CuTa (Cmcm)

This crystal was modelled from CuZr (P21/m) by replacing Zr by Ta.

Structure relaxed by PBEsol in the program VASP. Relaxed separately: the machine-learned potential PET-MAD-S 1.6.

Computing times, on virtual CPUs of a shared server
Method | k-points | One run
PBEsol (VASP) | 12×9×12 | 2.4 min on 1 CPU
r2SCAN (VASP) | 12×9×12 | 9.4 min on 2 CPUs
PET-MAD-S 1.6 | n/a | under 1 s on 1 CPU
One run is the wall time to compute the 4-atom cell from scratch, at fixed geometry with those k-points, plus any analysis of its bands, orbitals and charges, which differs between methods.

The cell's proportions changed by 22% as it relaxed. The density of states is a broadened average over interpolated bands, and can be 20% or more from the value at the Fermi level itself. The Fermi velocity is from interpolated bands, which at times puts it 10 to 20% too low.

data_CuTa
_symmetry_space_group_name_H-M 'Cmcm'
_symmetry_Int_Tables_number 63
_cell_length_a 2.669
_cell_length_b 10.466
_cell_length_c 4.178
_cell_angle_alpha 90
_cell_angle_beta 90
_cell_angle_gamma 90
loop_
_atom_site_label
_atom_site_fract_x
_atom_site_fract_y
_atom_site_fract_z
Cu1 0 0.5629 0.25
Ta1 0 0.17 0.75

Property | PBEsol | PET-MAD-S 1.6
Formation energy (eV/atom) | 0.108 | 0.065
Volume per atom (Å³) | 14.59 | 14.92
Bulk modulus (GPa) | n/a | 176
Density of states at E_F (states/eV per atom) | 0.71 | n/a
Mean Fermi velocity (10⁵ m/s) | 3.4 | n/a

It has no band gap in PBEsol, and the states at the Fermi level are mainly Ta d. With 16×12×16 k-points in place of 12×9×12, PBEsol gives a mean Fermi velocity of 3.7 × 10⁵ m/s.

At 0 K, PET-MAD-S 1.6 finds a vibration that is very soft or unstable. In PBEsol it is unstable against its elements.